Relaxed structures: KBa3Ru2O9

In KBa3Ru2O9, one O atom in 18 (5-fold site) was replaced by C, P or S. All runs used one cell of 30 atoms, in which the atoms and the lattice relaxed.

KBa3Ru2O9 (P-3m1), spin-polarized, not the ground state, relaxed in r2SCAN:
{"group": "P-3m1", "cell": {"a": 5.803, "c": 7.934}, "sites": [["Ba", "1b", 0, 0, 0.5], ["Ba", "2d", "1/3", "2/3", 0.7818], ["K", "1a", 0, 0, 0], ["O", "3f", 0, 0.5, 0.5], ["O", "6i", 0.179, 0.358, 0.221], ["Ru", "2d", "1/3", "2/3", 0.3445]]}

KBa3Ru2O9 (P-3m1), spin-polarized, not the ground state, relaxed in PBEsol:
{"group": "P-3m1", "cell": {"a": 5.727, "c": 8.058}, "sites": [["Ba", "1b", 0, 0, 0.5], ["Ba", "2d", "1/3", "2/3", 0.2292], ["K", "1a", 0, 0, 0], ["O", "3f", 0, 0.5, 0.5], ["O", "6i", 0.1767, 0.3534, 0.7739], ["Ru", "2d", "1/3", "2/3", 0.6526]]}

C substituting for O (5-fold site) in KBa3Ru2O9 (P-3m1), 1 in 18, spin-polarized, not the ground state, relaxed in r2SCAN:
30
Lattice="5.8638 -0.0006 -0.0389 -2.9324 5.0779 0.0389 -0.1139 0.0658 15.8944" pbc="T T T"
O 1.855 0.801 1.432
O 3.165 3.071 1.432
Ba 0.06 3.35 1.742
O 4.546 0.76 1.967
Ru 3.046 1.626 2.521
O 1.855 2.314 3.715
O -1.309 2.572 3.977
O 0.049 4.924 3.977
Ba -2.837 5.023 4.039
Ru -0.053 3.415 5.364
O 0.273 1.663 6.001
O 1.628 4.01 6.001
Ba 2.925 1.696 6.086
C -1.086 4.012 6.533
K 5.603 0.15 7.968
O 3.959 1.099 9.649
O 1.264 1.09 9.817
O 2.62 3.437 9.817
Ba -0.259 3.534 9.821
Ru 2.666 1.846 10.727
O 2.732 0.131 11.926
Ba 5.597 0.154 11.941
O 4.184 2.646 11.926
O 1.239 2.669 12.052
Ru -0.247 3.527 13.228
O -1.635 4.329 14.116
Ba 2.7 1.826 14.187
O -0.285 1.999 14.25
O 1.058 4.325 14.25
K 5.687 0.102 15.826

C substituting for O (5-fold site) in KBa3Ru2O9 (P-3m1), 1 in 18, spin-polarized, not the ground state, relaxed in PBEsol:
30
Lattice="5.7821 -0.0112 -0.0542 -2.9008 5.0018 0.0542 -0.1525 0.0881 16.1061" pbc="T T T"
O 1.786 0.774 1.558
O 3.104 3.057 1.558
Ba 0.053 3.296 1.871
O 4.48 0.741 1.974
Ru 2.997 1.597 2.644
O 1.718 2.335 3.777
O -1.343 2.528 4.074
O 0.02 4.889 4.074
Ba -2.824 4.958 4.071
Ru -0.069 3.367 5.419
O 0.246 1.627 6.07
Ba 2.852 1.68 6.083
O 1.595 3.964 6.07
C -1.109 3.967 6.596
K 5.5 0.151 8.043
O 3.907 1.071 9.816
O 1.209 1.066 9.954
O 2.563 3.411 9.954
Ba -0.294 3.497 9.986
Ru 2.602 1.825 10.87
O 2.658 0.139 12.068
Ba 5.502 0.15 12.068
O 4.09 2.619 12.068
O 1.192 2.639 12.171
Ru -0.266 3.481 13.367
Ba 2.642 1.802 14.291
O -1.64 4.274 14.284
O -0.289 1.938 14.359
O 1.058 4.271 14.359
K 5.598 0.095 16.036

P substituting for O (5-fold site) in KBa3Ru2O9 (P-3m1), 1 in 18, spin-polarized, not the ground state, relaxed in r2SCAN:
30
Lattice="5.8891 -0.034 -0.1414 -2.974 5.0855 0.1409 -0.4071 0.2336 16.3791" pbc="T T T"
O 1.802 0.735 1.536
O 3.161 3.107 1.53
Ba 0.056 3.327 1.733
O 4.512 0.769 1.776
Ru 3.031 1.608 2.551
O 1.683 2.396 3.688
Ba -2.897 5.038 4
O -1.351 2.624 4.156
O -0.022 4.921 4.158
Ru -0.045 3.394 5.441
Ba 2.87 1.71 5.92
O 0.251 1.646 6.007
O 1.62 4.008 6.006
P -1.21 4.068 7.08
K 5.238 0.336 8.199
O 3.68 1.235 10.079
O 0.962 1.239 10.22
O 2.326 3.592 10.22
Ba -0.587 3.702 10.396
Ru 2.367 1.996 11.124
O 2.43 0.289 12.349
Ba 5.346 0.275 12.3
O 3.879 2.788 12.35
O 0.941 2.822 12.476
Ru -0.534 3.672 13.73
Ba 2.453 1.947 14.603
O -0.53 2.119 14.705
O -1.891 4.452 14.684
O 0.81 4.453 14.701
K 5.471 0.2 16.203

S substituting for O (5-fold site) in KBa3Ru2O9 (P-3m1), 1 in 18, spin-polarized, not the ground state, relaxed in r2SCAN:
30
Lattice="5.861 -0.0337 -0.1079 -2.9597 5.0589 0.1079 -0.3072 0.1774 16.2831" pbc="T T T"
O 1.74 0.787 1.578
O 3.09 3.125 1.578
Ba 0.031 3.332 1.636
O 4.425 0.796 1.753
Ru 3.007 1.614 2.61
O 1.498 2.485 3.728
Ba -2.833 4.986 3.925
O -1.415 2.575 4.063
O -0.037 4.963 4.063
Ru 0.167 3.254 5.171
O 0.245 1.616 5.949
O 1.624 4.005 5.949
Ba 2.96 1.641 6.022
S -1.081 3.974 7.028
K 5.39 0.238 8.119
O 3.806 1.153 10.043
O 1.092 1.155 10.163
O 2.447 3.502 10.163
Ba -0.459 3.615 10.206
Ru 2.486 1.915 11.067
Ba 5.439 0.21 12.25
O 2.538 0.227 12.289
O 3.974 2.714 12.289
O 1.052 2.743 12.398
Ru -0.417 3.591 13.62
Ba 2.545 1.881 14.553
O -0.423 2.048 14.61
O -1.77 4.372 14.586
O 0.916 4.368 14.61
K 5.543 0.15 16.153
